Relaxed structures: Ag5Al

Films of Ag5Al were cut with (10-10) or (11-20) faces. Each has the bulk's composition, and bare surfaces. Indices refer to the conventional cell of the ordered crystal (P-3m1). On the cubic axes of the simpler crystal in which Al and Ag aren't told apart, (10-10) is of the type {211} and (11-20) is of the type {110}. The in-plane lattice was held at the bulk's, and all atoms relaxed.

Ag5Al (P-3m1), relaxed in r2SCAN:
{"group": "P-3m1", "cell": {"a": 2.914, "c": 13.846}, "sites": [["Ag", "1a", 0, 0, 0], ["Ag", "2d", "1/3", "2/3", 0.1701], ["Ag", "2d", "1/3", "2/3", 0.6584], ["Al", "1b", 0, 0, 0.5]]}

Ag5Al (P-3m1), relaxed in PBEsol:
{"group": "P-3m1", "cell": {"a": 2.889, "c": 13.675}, "sites": [["Ag", "1a", 0, 0, 0], ["Ag", "2d", "1/3", "2/3", 0.1696], ["Ag", "2d", "1/3", "2/3", 0.659], ["Al", "1b", 0, 0, 0.5]]}

The (10-10) surface of Ag5Al (P-3m1), 10.0 Å film, relaxed in r2SCAN:
24
Lattice="2.9145 0 0 0 13.8438 0 0 0 22.1737" pbc="T T F"
Ag 0 2.215 6.558
Ag 0 9.005 6.657
Al 1.457 6.87 7.335
Ag 1.457 13.756 7.335
Ag 0 4.711 7.904
Ag 0 11.467 8.155
Ag 1.457 2.378 8.963
Ag 1.457 9.138 9.114
Al 0 6.926 9.832
Ag 0 13.832 9.832
Ag 1.457 4.737 10.529
Ag 1.457 11.485 10.719
Ag 0 2.358 11.455
Ag 0 9.107 11.645
Ag 1.457 0.011 12.342
Al 1.457 6.918 12.342
Ag 0 4.706 13.06
Ag 0 11.466 13.211
Ag 1.457 2.377 14.019
Ag 1.457 9.133 14.27
Ag 0 0.088 14.839
Al 0 6.974 14.839
Ag 1.457 4.838 15.516
Ag 1.457 11.629 15.616

The (10-10) surface of Ag5Al (P-3m1), 10.0 Å film, relaxed in PBEsol:
24
Lattice="2.8889 0 0 0 13.6755 0 0 0 22.1737" pbc="T T F"
Ag 0 2.194 6.621
Ag 0 8.909 6.676
Al 1.444 6.779 7.284
Ag 1.444 13.593 7.389
Ag 0 4.661 7.957
Ag 0 11.325 8.188
Ag 1.444 2.347 9
Ag 1.444 9.014 9.109
Al 0 6.835 9.819
Ag 0 13.665 9.85
Ag 1.444 4.685 10.555
Ag 1.444 11.342 10.71
Ag 0 2.334 11.464
Ag 0 8.991 11.618
Ag 1.444 0.01 12.324
Al 1.444 6.84 12.355
Ag 0 4.662 13.064
Ag 0 11.329 13.174
Ag 1.444 2.35 13.986
Ag 1.444 9.015 14.216
Ag 0 0.083 14.785
Al 0 6.897 14.889
Ag 1.444 4.766 15.497
Ag 1.444 11.481 15.552

The (11-20) surface of Ag5Al (P-3m1), 8.7 Å film, relaxed in r2SCAN:
36
Lattice="13.8438 0 0 0 5.0481 0 0 0 20.2224" pbc="T T F"
Ag 4.755 0.945 6.526
Ag 9.088 4.103 6.526
Ag 11.5 0.791 6.575
Ag 0 2.524 6.576
Al 6.922 2.524 6.572
Ag 2.344 4.257 6.575
Ag 9.107 1.583 7.824
Ag 4.737 3.465 7.824
Ag 0 0 7.897
Al 6.922 0 7.936
Ag 2.36 1.725 7.892
Ag 11.484 3.323 7.892
Ag 11.474 0.798 9.4
Ag 4.728 0.937 9.41
Ag 0 2.524 9.421
Al 6.922 2.524 9.414
Ag 9.116 4.111 9.41
Ag 2.37 4.25 9.4
Ag 0 0 10.802
Al 6.922 0 10.808
Ag 9.116 1.587 10.812
Ag 2.37 1.726 10.822
Ag 11.474 3.322 10.822
Ag 4.728 3.461 10.812
Ag 11.484 0.799 12.331
Ag 0 2.524 12.325
Al 6.922 2.524 12.286
Ag 2.36 4.249 12.331
Ag 4.737 0.941 12.399
Ag 9.107 4.108 12.399
Ag 0 0 13.646
Ag 2.344 1.733 13.648
Ag 11.5 3.315 13.648
Al 6.922 0 13.651
Ag 9.088 1.579 13.696
Ag 4.755 3.469 13.696

The (11-20) surface of Ag5Al (P-3m1), 8.7 Å film, relaxed in PBEsol:
36
Lattice="13.6755 0 0 0 5.0038 0 0 0 20.2224" pbc="T T F"
Ag 4.683 0.926 6.546
Al 6.838 2.502 6.503
Ag 8.992 4.078 6.546
Ag 11.358 0.795 6.615
Ag 0 2.502 6.62
Ag 2.318 4.209 6.615
Ag 8.985 1.587 7.84
Ag 4.691 3.417 7.84
Ag 0 0 7.928
Al 6.838 0 7.886
Ag 2.333 1.7 7.922
Ag 11.343 3.304 7.922
Ag 11.328 0.803 9.409
Ag 4.684 0.912 9.413
Ag 0 2.502 9.429
Al 6.838 2.502 9.394
Ag 8.991 4.092 9.413
Ag 2.347 4.201 9.409
Ag 0 0 10.793
Al 6.838 0 10.829
Ag 8.991 1.59 10.809
Ag 2.347 1.699 10.813
Ag 11.328 3.305 10.813
Ag 4.684 3.414 10.809
Ag 11.343 0.802 12.301
Ag 0 2.502 12.295
Al 6.838 2.502 12.336
Ag 2.333 4.202 12.301
Ag 4.691 0.915 12.382
Ag 8.985 4.089 12.382
Ag 0 0 13.603
Ag 2.318 1.707 13.607
Ag 11.358 3.297 13.607
Al 6.838 0 13.719
Ag 8.992 1.576 13.676
Ag 4.683 3.428 13.676
